Computed properties of Th2SOTe2 (P21/m)

Th2SOTe2 was modelled from UOTe (P4/nmm) by making a 2 + 2 superlattice of O and S (100) planes, then replacing U by Th.

How was it computed?
VASP relaxed the cell in PBEsol, with PBE PAW potentials (O, S, Te, Th), a 520 eV cutoff, Gaussian smearing of 0.1 eV. That geometry also served for the hybrid HSE06 (VASP). A copy was also relaxed with the machine-learned potential MACE-MPA-0.

Computing times, on virtual CPUs of a shared Intel Xeon server
Method | k-points | One run
PBEsol (VASP) | 9×4×4 | 3.3 min on 6 CPUs
r2SCAN (VASP) | 9×4×4 | 5 min on 6 CPUs
MGGAC (VASP) | 9×4×4 | 8.9 min on 6 CPUs
HSE06 (VASP) | 5×3×2 | 16 min on 16 CPUs
MACE-MPA-0 | n/a | under 1 s on 1 CPU
One run is the wall time to compute the 12-atom cell from scratch, at fixed geometry with those k-points, plus any analysis of its bands, orbitals and charges, which differs between methods.

Spin-orbit coupling is left out of the properties listed below, though the crystal holds Te and Th. The formation energy's elemental references include the S8 molecule.

Where are the atoms?
The crystal is monoclinic (P21/m). Its primitive cell in POSCAR format:
Th2SOTe2
1.0
4.1449 0 0
0 7.9484 0.2514
0 0.2568 8.9272
S O Te Th
2 2 4 4
Direct
0 0.0054 0.9845
0.5 0.9946 0.2655
0 0.0373 0.5382
0.5 0.9627 0.7118
0 0.3607 0.2606
0 0.3773 0.7587
0.5 0.6393 0.9894
0.5 0.6227 0.4913
0 0.767 0.234
0 0.8284 0.7199
0.5 0.233 0.016
0.5 0.1716 0.5301

What is known of its stability?
At 0 K, MACE-MPA-0 finds no imaginary vibration in a supercell of 24 atoms.

What does the calculation predict?
Property | Method and value
Band gap (eV) | PBEsol gives 0.17, HSE06 gives 0.71
Formation energy (eV/atom) | PBEsol gives −2.143
Volume per atom (Å³) | PBEsol gives 24.49, MACE-MPA-0 gives 25.32
Bulk modulus (GPa) | MACE-MPA-0 gives 63

The PBEsol gap is so narrow that the bands may be crossed or inverted.